Crystal record: Lu2Mn2O3Se2 (I4/mmm)

Lu2Mn2O3Se2 was modelled from La2Mn2O3Se2 (I4/mmm) by replacing La by Lu.

Structure relaxed by PBE in a DFT program. Also run on that structure: r2SCAN and the hybrid HSE06. Relaxed separately: the machine-learned potential MACE-MPA-0.

Computing times, on virtual CPUs of a shared Intel Xeon (Granite Rapids) server
Method | k-points | One run
PBE | 8×8×8 | 2.4 min on 4 CPUs
r2SCAN | 8×8×8 | 2.8 min on 2 CPUs
HSE06 | 4×4×4 | 1.8 min on 6 CPUs
MACE-MPA-0 | n/a | under 1 s on 1 CPU
One run is the wall time to compute the 9-atom cell from scratch, at fixed geometry with those k-points, plus any analysis of its bands, orbitals and charges, which differs between methods.

A machine-learned potential finds that this structure, once disturbed, distorts and gains at least 37 meV per atom. The density of states is a broadened average over interpolated bands, and can be 20% or more from the value at the Fermi level itself. The formation energy's elemental references include antiferromagnetic fcc Mn. Bulk Lu2Mn2O3Se2 was computed with parallel spins. At its relaxed geometry under PBE, the lower of two antiparallel starts ends about 265 meV per magnetic atom lower, so the moment, gap and stability given are not the ground state's. A review of the runs doubts the band gap, density of states and spin moment per atom from r2SCAN, as the result may owe much to the strain of another method's geometry.

Property | Method and value
Formation energy (eV/atom) | PBE gives −1.955
Spin moment per atom (μB) | PBE gives 0.87, r2SCAN gives 1.09, HSE06 gives 1.11
Volume per atom (Å³) | PBE gives 15.87, MACE-MPA-0 gives 17.11
Density of states at E_F (states/eV per atom) | PBE gives 0.31, r2SCAN gives 0.15

It has no band gap in PBE, and the states at the Fermi level are mainly Mn d.

At 0 K, MACE-MPA-0 finds almost no stiffness against one strain.

The crystal is tetragonal (I4/mmm). Its primitive cell in extended XYZ format, in Å:
9
Lattice="0 -3.8958 0 -3.8958 0 0 1.9479 -1.9479 -9.4089" pbc="T T T"
O 0 0 0
O 0 -1.948 -4.704
O -1.948 -3.896 -4.704
Mn -1.948 0 0
Mn 0 -1.948 0
Se -1.948 -1.948 -1.941
Se 0 -3.896 -7.468
Lu 0 -3.896 -3.638
Lu -1.948 -1.948 -5.771